Relaxed structures: InSe

In InSe, every Se atom was replaced by S or Te. Each began in the structure of InSe, and the atoms and the lattice relaxed within its symmetry.

InS (P-6m2), relaxed in r2SCAN+D3(BJ):
{"group": "P-6m2", "cell": {"a": 3.872, "c": 16.266}, "sites": [["In", "2g", 0, 0, 0.0858], ["In", "2h", "1/3", "2/3", 0.4143], ["S", "2g", 0, 0, 0.3426], ["S", "2i", "2/3", "1/3", 0.1573]]}

InS (P-6m2), relaxed in rVV10:
{"group": "P-6m2", "cell": {"a": 3.947, "c": 16.155}, "sites": [["In", "2g", 0, 0, 0.0878], ["In", "2h", "1/3", "2/3", 0.4122], ["S", "2g", 0, 0, 0.3391], ["S", "2i", "2/3", "1/3", 0.1609]]}

InTe (P-6m2), relaxed in r2SCAN+D3(BJ):
{"group": "P-6m2", "cell": {"a": 4.318, "c": 17.815}, "sites": [["In", "2g", 0, 0, 0.078], ["In", "2h", "1/3", "2/3", 0.422], ["Te", "2g", 0, 0, 0.3449], ["Te", "2i", "2/3", "1/3", 0.1551]]}

InTe (P-6m2), relaxed in rVV10:
{"group": "P-6m2", "cell": {"a": 4.416, "c": 17.569}, "sites": [["In", "2g", 0, 0, 0.0806], ["In", "2h", "1/3", "2/3", 0.4194], ["Te", "2g", 0, 0, 0.3403], ["Te", "2i", "2/3", "1/3", 0.16]]}

InS (P-6m2), held on the lattice of InSe, relaxed in r2SCAN+D3(BJ):
{"group": "P-6m2", "cell": {"a": 4.023, "c": 16.872}, "sites": [["In", "2g", 0, 0, 0.0834], ["In", "2h", "1/3", "2/3", 0.4166], ["S", "2g", 0, 0, 0.352], ["S", "2i", "2/3", "1/3", 0.1479]]}

InS (P-6m2), held on the lattice of InSe, relaxed in rVV10:
{"group": "P-6m2", "cell": {"a": 4.12, "c": 16.686}, "sites": [["In", "2g", 0, 0, 0.0862], ["In", "2h", "1/3", "2/3", 0.4138], ["S", "2g", 0, 0, 0.3478], ["S", "2i", "2/3", "1/3", 0.1521]]}
